Relaxed structures: Sc6Ga2N

In Sc6Ga2N, every Sc atom was replaced by Fe, Y, In or Lu. Each began in the structure of Sc6Ga2N, and the atoms and the lattice relaxed within its symmetry.

Sc6Ga2N (Fm-3m), relaxed in PBEsol:
{"group": "Fm-3m", "cell": {"a": 8.689}, "sites": [["Ga", "8c", 0.25, 0.25, 0.25], ["N", "4a", 0, 0, 0], ["Sc", "24e", 0, 0, 0.2462]]}

Sc6Ga2N (Fm-3m), relaxed in HSE06:
{"group": "Fm-3m", "cell": {"a": 8.791}, "sites": [["Ga", "8c", 0.25, 0.25, 0.25], ["N", "4a", 0, 0, 0], ["Sc", "24e", 0, 0, 0.2454]]}

Fe6Ga2N (Fm-3m), spin-polarized, relaxed in PBEsol:
{"group": "Fm-3m", "cell": {"a": 7.25}, "sites": [["Fe", "24e", 0, 0, 0.2583], ["Ga", "8c", 0.25, 0.25, 0.25], ["N", "4a", 0, 0, 0]]}

Fe6Ga2N (Fm-3m), spin-polarized, relaxed in HSE06 (doubtful):
{"group": "Fm-3m", "cell": {"a": 7.669}, "sites": [["Fe", "24e", 0, 0, 0.2633], ["Ga", "8c", 0.25, 0.25, 0.25], ["N", "4a", 0, 0, 0]]}

Y6Ga2N (Fm-3m), relaxed in PBEsol:
{"group": "Fm-3m", "cell": {"a": 9.408}, "sites": [["Ga", "8c", 0.25, 0.25, 0.25], ["N", "4a", 0, 0, 0], ["Y", "24e", 0, 0, 0.2459]]}

Y6Ga2N (Fm-3m), relaxed in HSE06:
{"group": "Fm-3m", "cell": {"a": 9.527}, "sites": [["Ga", "8c", 0.25, 0.25, 0.25], ["N", "4a", 0, 0, 0], ["Y", "24e", 0, 0, 0.2445]]}

In6Ga2N (Fm-3m), unstable to distortion according to a learned potential, relaxed in PBEsol:
{"group": "Fm-3m", "cell": {"a": 9.271}, "sites": [["Ga", "8c", 0.25, 0.25, 0.25], ["In", "24e", 0, 0, 0.2535], ["N", "4a", 0, 0, 0]]}

In6Ga2N (Fm-3m), unstable to distortion according to a learned potential, relaxed in HSE06:
{"group": "Fm-3m", "cell": {"a": 9.39}, "sites": [["Ga", "8c", 0.25, 0.25, 0.25], ["In", "24e", 0, 0, 0.2512], ["N", "4a", 0, 0, 0]]}

Lu6Ga2N (Fm-3m), relaxed in PBEsol:
{"group": "Fm-3m", "cell": {"a": 9.108}, "sites": [["Ga", "8c", 0.25, 0.25, 0.25], ["Lu", "24e", 0, 0, 0.2479], ["N", "4a", 0, 0, 0]]}

Lu6Ga2N (Fm-3m), relaxed in HSE06:
{"group": "Fm-3m", "cell": {"a": 9.301}, "sites": [["Ga", "8c", 0.25, 0.25, 0.25], ["Lu", "24e", 0, 0, 0.2469], ["N", "4a", 0, 0, 0]]}

In6Ga2N (Fm-3m), held on the lattice of Sc6Ga2N, relaxed in r2SCAN:
{"group": "Fm-3m", "cell": {"a": 8.775}, "sites": [["Ga", "8c", 0.25, 0.25, 0.25], ["In", "24e", 0, 0, 0.257], ["N", "4a", 0, 0, 0]]}

In6Ga2N (Fm-3m), held on the lattice of Sc6Ga2N, relaxed in PBEsol:
{"group": "Fm-3m", "cell": {"a": 8.689}, "sites": [["Ga", "8c", 0.25, 0.25, 0.25], ["In", "24e", 0, 0, 0.2576], ["N", "4a", 0, 0, 0]]}

In6Ga2N (Fm-3m), held on the lattice of Sc6Ga2N, relaxed in HSE06:
{"group": "Fm-3m", "cell": {"a": 8.791}, "sites": [["Ga", "8c", 0.25, 0.25, 0.25], ["In", "24e", 0, 0, 0.2564], ["N", "4a", 0, 0, 0]]}
